Relaxed structures: CuGaSe2

In CuGaSe2, a fraction x of the Se atoms was replaced by S. Every composition used one cell of 8 atoms with 4 of these sites, and the atoms and the lattice relaxed.

CuGaSe2 (P4/mmm), relaxed in PBEsol (GPAW):
{"group": "P4/mmm", "cell": {"a": 3.714, "c": 5.192}, "sites": [["Cu", "1a", 0, 0, 0], ["Ga", "1d", 0.5, 0.5, 0.5], ["Se", "1b", 0, 0, 0.5], ["Se", "1c", 0.5, 0.5, 0]]}

Cu2Ga2Se3S (I4/mmm), unstable to distortion according to a learned potential, relaxed in r2SCAN (GPAW):
{"group": "I4/mmm", "cell": {"a": 5.214, "c": 10.397}, "sites": [["Cu", "4e", 0, 0, 0.2421], ["Ga", "4c", 0, 0.5, 0], ["S", "2a", 0, 0, 0], ["Se", "2b", 0, 0, 0.5], ["Se", "4d", 0, 0.5, 0.25]]}

CuGaSeS (P4/mmm), relaxed in PBEsol (GPAW):
{"group": "P4/mmm", "cell": {"a": 3.603, "c": 5.136}, "sites": [["Cu", "1a", 0, 0, 0], ["Ga", "1d", 0.5, 0.5, 0.5], ["S", "1b", 0, 0, 0.5], ["Se", "1c", 0.5, 0.5, 0]]}

CuGaSeS (P4/mmm), relaxed in r2SCAN (GPAW):
{"group": "P4/mmm", "cell": {"a": 3.626, "c": 5.18}, "sites": [["Cu", "1a", 0, 0, 0], ["Ga", "1d", 0.5, 0.5, 0.5], ["S", "1b", 0, 0, 0.5], ["Se", "1c", 0.5, 0.5, 0]]}

Cu2Ga2SeS3 (I4/mmm), unstable to distortion according to a learned potential, relaxed in r2SCAN (GPAW):
{"group": "I4/mmm", "cell": {"a": 5.14, "c": 9.97}, "sites": [["Cu", "4e", 0, 0, 0.2432], ["Ga", "4c", 0, 0.5, 0], ["S", "2a", 0, 0, 0], ["S", "4d", 0, 0.5, 0.25], ["Se", "2b", 0, 0, 0.5]]}

CuGaS2 (P4/mmm), relaxed in r2SCAN (GPAW):
{"group": "P4/mmm", "cell": {"a": 3.563, "c": 4.968}, "sites": [["Cu", "1a", 0, 0, 0], ["Ga", "1d", 0.5, 0.5, 0.5], ["S", "1b", 0, 0, 0.5], ["S", "1c", 0.5, 0.5, 0]]}
